Relaxed structures: VMo3Ge5Si3

In VMo3Ge5Si3, one Ge atom in 10 (site 1 of 5) was replaced by Al, Sn or Sb. All runs used one cell of 24 atoms, in which the atoms and the lattice relaxed.

VMo3Ge5Si3 (Pm), relaxed in r2SCAN:
{"group": "Pm", "cell": {"a": 6.248, "b": 3.367, "c": 8.524, "beta": 90.38}, "sites": [["Ge", "1a", 0.143, 0, 0.9631], ["Ge", "1a", 0.6329, 0, 0.5398], ["Ge", "1b", 0.3566, 0.5, 0.4535], ["Ge", "1b", 0.8662, 0.5, 0.0431], ["Ge", "1b", 0.9364, 0.5, 0.6273], ["Mo", "1a", 0.2544, 0, 0.6761], ["Mo", "1a", 0.7439, 0, 0.8296], ["Mo", "1b", 0.7498, 0.5, 0.3251], ["Si", "1a", 0.0667, 0, 0.3647], ["Si", "1a", 0.5625, 0, 0.1246], ["Si", "1b", 0.4363, 0.5, 0.8789], ["V", "1b", 0.2513, 0.5, 0.1744]]}

VMo3Ge5Si3 (Pm), relaxed in PBEsol:
{"group": "Pm", "cell": {"a": 6.219, "b": 3.345, "c": 8.502, "beta": 90.36}, "sites": [["Ge", "1a", 0.1432, 0, 0.963], ["Ge", "1a", 0.6335, 0, 0.5404], ["Ge", "1b", 0.356, 0.5, 0.4532], ["Ge", "1b", 0.8657, 0.5, 0.0435], ["Ge", "1b", 0.9382, 0.5, 0.628], ["Mo", "1a", 0.2553, 0, 0.6768], ["Mo", "1a", 0.745, 0, 0.8291], ["Mo", "1b", 0.7491, 0.5, 0.3249], ["Si", "1a", 0.0648, 0, 0.3629], ["Si", "1a", 0.5607, 0, 0.1258], ["Si", "1b", 0.4378, 0.5, 0.8778], ["V", "1b", 0.2507, 0.5, 0.1746]]}

VMo3Ge5Si3 (Pm), relaxed in HSE06:
{"group": "Pm", "cell": {"a": 6.227, "b": 3.347, "c": 8.484, "beta": 90.33}, "sites": [["Ge", "1a", 0.1433, 0, 0.9632], ["Ge", "1a", 0.6335, 0, 0.5402], ["Ge", "1b", 0.3559, 0.5, 0.4535], ["Ge", "1b", 0.8655, 0.5, 0.0433], ["Ge", "1b", 0.938, 0.5, 0.6281], ["Mo", "1a", 0.2552, 0, 0.6766], ["Mo", "1a", 0.745, 0, 0.8294], ["Mo", "1b", 0.7491, 0.5, 0.3251], ["Si", "1a", 0.0652, 0, 0.3618], ["Si", "1a", 0.5607, 0, 0.1268], ["Si", "1b", 0.438, 0.5, 0.8772], ["V", "1b", 0.2506, 0.5, 0.1749]]}

VMo3Ge5Si3 (Pm), relaxed in HISS:
{"group": "Pm", "cell": {"a": 6.196, "b": 3.332, "c": 8.434, "beta": 90.31}, "sites": [["Ge", "1a", 0.1428, 0, 0.9639], ["Ge", "1a", 0.6332, 0, 0.5398], ["Ge", "1b", 0.3564, 0.5, 0.4539], ["Ge", "1b", 0.8659, 0.5, 0.0431], ["Ge", "1b", 0.9372, 0.5, 0.6274], ["Mo", "1a", 0.2545, 0, 0.6766], ["Mo", "1a", 0.745, 0, 0.8293], ["Mo", "1b", 0.7493, 0.5, 0.3251], ["Si", "1a", 0.0664, 0, 0.3616], ["Si", "1a", 0.5607, 0, 0.1264], ["Si", "1b", 0.4375, 0.5, 0.8778], ["V", "1b", 0.251, 0.5, 0.1752]]}

Al substituting for Ge (site 1 of 5) in VMo3Ge5Si3 (Pm), 1 in 10, relaxed in r2SCAN:
24
Lattice="0 -6.7066 0 6.2504 -3.3533 0.0187 0.025 3.3533 8.5601" pbc="T T T"
Ge 0.832 -5.03 0.369
Ge 0.844 -1.677 0.366
Si 2.731 -6.713 1.062
Si 2.731 -3.347 1.062
V 4.688 -8.383 1.516
V 4.707 -5.03 1.515
Mo 1.592 -5.03 2.759
Mo 1.583 -1.677 2.776
Si 5.862 -6.728 3.172
Si 5.862 -3.332 3.172
Ge 4.039 -5.03 3.885
Ge 4.027 -1.677 3.914
Ge 2.289 -3.379 4.638
Ge 2.289 0.025 4.638
Al 0.393 1.677 5.314
Ge 0.423 -1.677 5.377
Mo 4.65 -6.689 5.816
Mo 4.65 -3.37 5.816
Mo 1.626 -3.347 7.11
Mo 1.626 -0.007 7.11
Si 3.536 -5.03 7.535
Si 3.553 -1.677 7.527
Ge 5.386 -3.353 8.249
Ge 5.386 -0.001 8.249

Al substituting for Ge (site 1 of 5) in VMo3Ge5Si3 (Pm), 1 in 10, relaxed in PBEsol:
24
Lattice="0 -6.6643 0 6.2279 -3.3321 0.0182 0.0243 3.3321 8.5365" pbc="T T T"
Ge 0.833 -4.998 0.373
Ge 0.845 -1.666 0.37
Si 2.736 -6.669 1.071
Si 2.736 -3.327 1.071
V 4.674 -8.33 1.512
V 4.691 -4.998 1.511
Mo 1.589 -4.998 2.751
Mo 1.581 -1.666 2.766
Si 5.851 -6.682 3.145
Si 5.851 -3.314 3.145
Ge 4.027 -4.998 3.87
Ge 4.017 -1.666 3.897
Ge 2.277 -3.355 4.629
Ge 2.277 0.023 4.629
Al 0.384 1.666 5.313
Ge 0.407 -1.666 5.37
Mo 4.626 -6.646 5.803
Mo 4.626 -3.35 5.803
Mo 1.615 -3.324 7.087
Mo 1.615 -0.008 7.087
Si 3.512 -4.998 7.505
Si 3.529 -1.666 7.499
Ge 5.364 -3.332 8.224
Ge 5.364 0 8.224

Al substituting for Ge (site 1 of 5) in VMo3Ge5Si3 (Pm), 1 in 10, relaxed in HSE06:
24
Lattice="0 -6.6734 0 6.2301 -3.3367 0.0184 0.0247 3.3367 8.5198" pbc="T T T"
Ge 0.832 -5.005 0.37
Ge 0.845 -1.668 0.365
Si 2.731 -6.679 1.075
Si 2.731 -3.331 1.075
V 4.678 -8.342 1.514
V 4.699 -5.005 1.513
Mo 1.592 -5.005 2.746
Mo 1.583 -1.668 2.761
Si 5.852 -6.693 3.13
Si 5.852 -3.317 3.13
Ge 4.031 -5.005 3.867
Ge 4.019 -1.668 3.896
Ge 2.279 -3.361 4.619
Ge 2.279 0.025 4.619
Al 0.385 1.668 5.308
Ge 0.412 -1.668 5.361
Mo 4.629 -6.657 5.791
Mo 4.629 -3.353 5.791
Mo 1.615 -3.329 7.075
Mo 1.615 -0.008 7.075
Si 3.514 -5.005 7.482
Si 3.53 -1.668 7.476
Ge 5.363 -3.337 8.211
Ge 5.363 0 8.211

Sn substituting for Ge (site 1 of 5) in VMo3Ge5Si3 (Pm), 1 in 10, relaxed in r2SCAN:
24
Lattice="0 -6.7775 0 6.3016 -3.3887 0.0261 0.0352 3.3887 8.5586" pbc="T T T"
Ge 0.838 -5.083 0.384
Ge 0.852 -1.694 0.362
Si 2.759 -6.777 1.077
Si 2.759 -3.389 1.077
V 4.721 -8.472 1.512
V 4.731 -5.083 1.501
Mo 1.601 -5.083 2.773
Mo 1.589 -1.694 2.782
Si 5.896 -6.759 3.104
Si 5.896 -3.407 3.104
Ge 4.058 -5.083 3.886
Ge 4.083 -1.694 3.894
Ge 2.357 -3.357 4.62
Ge 2.357 -0.032 4.62
Ge 0.415 -1.694 5.376
Sn 0.409 1.694 5.377
Mo 4.667 -6.735 5.823
Mo 4.667 -3.432 5.823
Mo 1.672 -3.352 7.139
Mo 1.672 -0.036 7.139
Si 3.571 -5.083 7.556
Si 3.596 -1.694 7.554
Ge 5.438 -3.397 8.267
Ge 5.438 0.008 8.267

Sn substituting for Ge (site 1 of 5) in VMo3Ge5Si3 (Pm), 1 in 10, relaxed in PBEsol:
24
Lattice="0 -6.7329 0 6.2756 -3.3665 0.0258 0.0348 3.3665 8.5335" pbc="T T T"
Ge 0.839 -5.05 0.389
Ge 0.851 -1.683 0.364
Si 2.761 -6.732 1.086
Si 2.761 -3.368 1.086
V 4.704 -8.416 1.508
V 4.714 -5.05 1.496
Mo 1.596 -5.05 2.766
Mo 1.587 -1.683 2.771
Si 5.886 -6.715 3.076
Si 5.886 -3.384 3.076
Ge 4.045 -5.05 3.87
Ge 4.072 -1.683 3.879
Ge 2.342 -3.333 4.612
Ge 2.342 -0.034 4.612
Ge 0.399 -1.683 5.367
Sn 0.397 1.683 5.368
Mo 4.64 -6.689 5.811
Mo 4.64 -3.411 5.811
Mo 1.659 -3.328 7.114
Mo 1.659 -0.039 7.114
Si 3.543 -5.05 7.529
Si 3.574 -1.683 7.525
Ge 5.414 -3.376 8.24
Ge 5.414 0.009 8.24

Sn substituting for Ge (site 1 of 5) in VMo3Ge5Si3 (Pm), 1 in 10, relaxed in HSE06:
24
Lattice="0 -6.7383 0 6.281 -3.3691 0.0225 0.0304 3.3691 8.5186" pbc="T T T"
Ge 0.84 -5.054 0.384
Ge 0.851 -1.685 0.363
Si 2.761 -6.738 1.09
Si 2.761 -3.37 1.09
V 4.708 -8.423 1.506
V 4.718 -5.054 1.496
Mo 1.597 -5.054 2.761
Mo 1.587 -1.685 2.768
Si 5.887 -6.721 3.056
Si 5.887 -3.387 3.056
Ge 4.05 -5.054 3.867
Ge 4.074 -1.685 3.873
Ge 2.343 -3.336 4.601
Ge 2.343 -0.033 4.601
Ge 0.399 -1.685 5.36
Sn 0.398 1.685 5.356
Mo 4.644 -6.699 5.798
Mo 4.644 -3.409 5.798
Mo 1.655 -3.334 7.103
Mo 1.655 -0.035 7.103
Si 3.543 -5.054 7.505
Si 3.568 -1.685 7.503
Ge 5.412 -3.378 8.227
Ge 5.412 0.009 8.227

Sb substituting for Ge (site 1 of 5) in VMo3Ge5Si3 (Pm), 1 in 10, relaxed in r2SCAN:
24
Lattice="0 -6.8028 0 6.3014 -3.4014 0.0228 0.0308 3.4014 8.5264" pbc="T T T"
Ge 0.84 -5.102 0.379
Ge 0.847 -1.701 0.363
Si 2.766 -6.801 1.079
Si 2.766 -3.403 1.079
V 4.717 -8.503 1.497
V 4.714 -5.102 1.487
Mo 1.581 -5.102 2.788
Mo 1.58 -1.701 2.781
Si 5.882 -6.771 3.066
Si 5.882 -3.433 3.066
Ge 4.055 -5.102 3.879
Ge 4.084 -1.701 3.866
Ge 2.373 -3.353 4.597
Ge 2.373 -0.048 4.597
Ge 0.401 -1.701 5.351
Sb 0.411 1.701 5.36
Mo 4.688 -6.774 5.792
Mo 4.688 -3.43 5.792
Mo 1.664 -3.375 7.107
Mo 1.664 -0.026 7.107
Si 3.573 -5.102 7.529
Si 3.581 -1.701 7.529
Ge 5.428 -3.409 8.249
Ge 5.428 0.007 8.249

Sb substituting for Ge (site 1 of 5) in VMo3Ge5Si3 (Pm), 1 in 10, relaxed in PBEsol:
24
Lattice="0 -6.7561 0 6.276 -3.378 0.023 0.0311 3.378 8.501" pbc="T T T"
Ge 0.839 -5.067 0.385
Ge 0.846 -1.689 0.365
Si 2.766 -6.755 1.088
Si 2.766 -3.38 1.088
V 4.7 -8.445 1.494
V 4.698 -5.067 1.483
Mo 1.578 -5.067 2.782
Mo 1.579 -1.689 2.77
Si 5.874 -6.725 3.038
Si 5.874 -3.409 3.038
Ge 4.043 -5.067 3.863
Ge 4.074 -1.689 3.851
Ge 2.359 -3.328 4.59
Ge 2.359 -0.05 4.59
Ge 0.387 -1.689 5.342
Sb 0.399 1.689 5.35
Mo 4.66 -6.726 5.781
Mo 4.66 -3.408 5.781
Mo 1.651 -3.35 7.083
Mo 1.651 -0.028 7.083
Si 3.547 -5.067 7.502
Si 3.561 -1.689 7.5
Ge 5.406 -3.386 8.221
Ge 5.406 0.008 8.221

Sb substituting for Ge (site 1 of 5) in VMo3Ge5Si3 (Pm), 1 in 10, relaxed in HSE06:
24
Lattice="0 -6.7637 0 6.2794 -3.3819 0.0191 0.0259 3.3819 8.4831" pbc="T T T"
Ge 0.842 -5.073 0.377
Ge 0.847 -1.691 0.362
Si 2.768 -6.762 1.091
Si 2.768 -3.383 1.091
V 4.702 -8.455 1.49
V 4.699 -5.073 1.48
Mo 1.578 -5.073 2.775
Mo 1.577 -1.691 2.766
Si 5.872 -6.733 3.021
Si 5.872 -3.412 3.021
Ge 4.074 -1.691 3.845
Ge 4.046 -5.073 3.859
Ge 2.358 -3.333 4.576
Ge 2.358 -0.049 4.576
Ge 0.385 -1.691 5.332
Sb 0.398 1.691 5.336
Mo 4.666 -6.738 5.764
Mo 4.666 -3.407 5.764
Mo 1.647 -3.358 7.068
Mo 1.647 -0.024 7.068
Si 3.543 -5.073 7.475
Si 3.552 -1.691 7.474
Ge 5.4 -3.389 8.207
Ge 5.4 0.007 8.207

Sb substituting for Ge (site 1 of 5) in VMo3Ge5Si3 (Pm), 1 in 10, relaxed in HISS:
24
Lattice="0 -6.7319 0 6.2508 -3.366 0.0182 0.0248 3.366 8.4329" pbc="T T T"
Ge 0.836 -5.049 0.373
Ge 0.84 -1.683 0.359
Si 2.757 -6.731 1.082
Si 2.757 -3.367 1.082
V 4.68 -8.415 1.481
V 4.676 -5.049 1.472
Mo 1.571 -5.049 2.758
Mo 1.569 -1.683 2.751
Si 5.838 -6.702 3.007
Si 5.838 -3.396 3.007
Ge 4.024 -5.049 3.837
Ge 4.049 -1.683 3.822
Ge 2.349 -3.318 4.547
Ge 2.349 -0.048 4.547
Ge 0.386 -1.683 5.294
Sb 0.4 1.683 5.297
Mo 4.649 -6.708 5.727
Mo 4.649 -3.39 5.727
Mo 1.637 -3.344 7.025
Mo 1.637 -0.022 7.025
Si 3.529 -5.049 7.434
Si 3.536 -1.683 7.435
Ge 5.376 -3.373 8.163
Ge 5.376 0.007 8.163
